Relaxed structures: C

Biaxial strain was applied to pure C in the (001) plane. Positive strain is tensile. The atoms and the rest of the lattice relaxed, so that the only stress is the imposed one.

C (Fd-3m), -2% biaxial strain in the (001) plane, relaxed in PBE (GPAW):
{"group": "I4_1/amd", "origin": 2, "cell": {"a": 2.476, "c": 3.59}, "sites": [["C", "4b", 0, 0.25, 0.375]]}

C (Fd-3m), -2% biaxial strain in the (001) plane, relaxed in PBE+D3(BJ) (SIESTA):
{"group": "I4_1/amd", "origin": 2, "cell": {"a": 2.472, "c": 3.585}, "sites": [["C", "4b", 0, 0.25, 0.375]]}

C (Fd-3m), -1% biaxial strain in the (001) plane, relaxed in PBE+D3(BJ) (SIESTA):
{"group": "I4_1/amd", "origin": 2, "cell": {"a": 2.497, "c": 3.576}, "sites": [["C", "4b", 0, 0.25, 0.375]]}

C (Fd-3m), +1% biaxial strain in the (001) plane, relaxed in PBE+D3(BJ) (SIESTA):
{"group": "I4_1/amd", "origin": 2, "cell": {"a": 2.548, "c": 3.559}, "sites": [["C", "4b", 0, 0.25, 0.375]]}

C (Fd-3m), +2% biaxial strain in the (001) plane, relaxed in PBE (GPAW):
{"group": "I4_1/amd", "origin": 2, "cell": {"a": 2.577, "c": 3.556}, "sites": [["C", "4b", 0, 0.25, 0.375]]}

C (Fd-3m), +2% biaxial strain in the (001) plane, relaxed in PBE+D3(BJ) (SIESTA):
{"group": "I4_1/amd", "origin": 2, "cell": {"a": 2.573, "c": 3.55}, "sites": [["C", "4b", 0, 0.25, 0.375]]}

C (Fd-3m), +2% biaxial strain in the (001) plane, other dimensions held, relaxed in PBE (GPAW):
{"group": "I4_1/amd", "origin": 2, "cell": {"a": 2.577, "c": 3.573}, "sites": [["C", "4b", 0, 0.25, 0.375]]}

C (Fd-3m), +2% biaxial strain in the (001) plane, other dimensions held, relaxed in PBE+D3(BJ) (SIESTA):
{"group": "I4_1/amd", "origin": 2, "cell": {"a": 2.573, "c": 3.567}, "sites": [["C", "4b", 0, 0.25, 0.375]]}
